Computed properties of BaCaPd2O6 (Amm2)

BaCaPd2O6 was derived from CaPdO3 (Cmcm) by replacing 50% of the Ca by Sr in an ordered pattern, then replacing Sr by Ba.

Method
The geometry is from HSE06 (our DFT code, 420 eV cutoff) under symmetry constraints. Values from r2SCAN (our DFT code), the machine-learned potential SevenNet-l3i5+D3(BJ) and r2SCAN+D3(BJ) (our DFT code) follow a separate relaxation.

Computing times, on virtual CPUs of a shared AMD EPYC server
Method | k-points | One run
HSE06 (our DFT code) | 8×8×3 | 88 s on 4 CPUs
r2SCAN (our DFT code) | 8×8×3 | 70 s on 1 CPU
r2SCAN+D3(BJ) (our DFT code) | 8×8×3 | 42 s on 1 CPU
mBEEF (VASP) | 8×8×3 | not given
DD-PBE0 (VASP) | 5×5×2 | not given
SevenNet-l3i5+D3(BJ) | n/a | under 1 s on 1 CPU
One run is the wall time to compute the 10-atom cell from scratch, at fixed geometry with those k-points, plus any analysis of its bands, orbitals and charges, which differs between methods. One run of DD-PBE0 (VASP) leaves out the run for its permittivity.

Structure
data_BaCaPd2O6
_symmetry_space_group_name_H-M 'Amm2'
_symmetry_Int_Tables_number 38
_cell_length_a 7.585
_cell_length_b 3.144
_cell_length_c 10.276
_cell_angle_alpha 90
_cell_angle_beta 90
_cell_angle_gamma 90
loop_
_atom_site_label
_atom_site_fract_x
_atom_site_fract_y
_atom_site_fract_z
O1 0.5 0 0.9432
O2 0 0 0.0742
O3 0.1936 0 0.3772
O4 0.2763 0 0.6188
Ba1 0.5 0 0.2486
Ca1 0 0 0.7427
Pd1 0.2401 0 0.9997

Ba has 8 O at 2.54 to 2.67 Å; Ca has 8 O at 2.34 to 2.56 Å; Pd has 6 O at 1.98 to 2.06 Å.

Properties
Property | HSE06 | r2SCAN | SevenNet-l3i5+D3(BJ) | r2SCAN+D3(BJ)
Band gap (eV) | 2.09 | 0.79 | n/a | 0.80
Formation energy (eV/atom) | −1.339 | −1.557 | −1.408 | −1.595
Volume per atom (Å³) | 12.25 | 12.41 | 12.60 | 12.27
Bulk modulus (GPa) | n/a | n/a | 126 | n/a
Shear modulus (GPa) | n/a | n/a | 57 | n/a
Debye temperature from elasticity (K) | n/a | n/a | 426 | n/a
Highest TO phonon at Γ (cm⁻¹) | 666 | 636 | 577 | 648

Stability
At 0 K, HSE06 finds no imaginary vibration at the zone centre.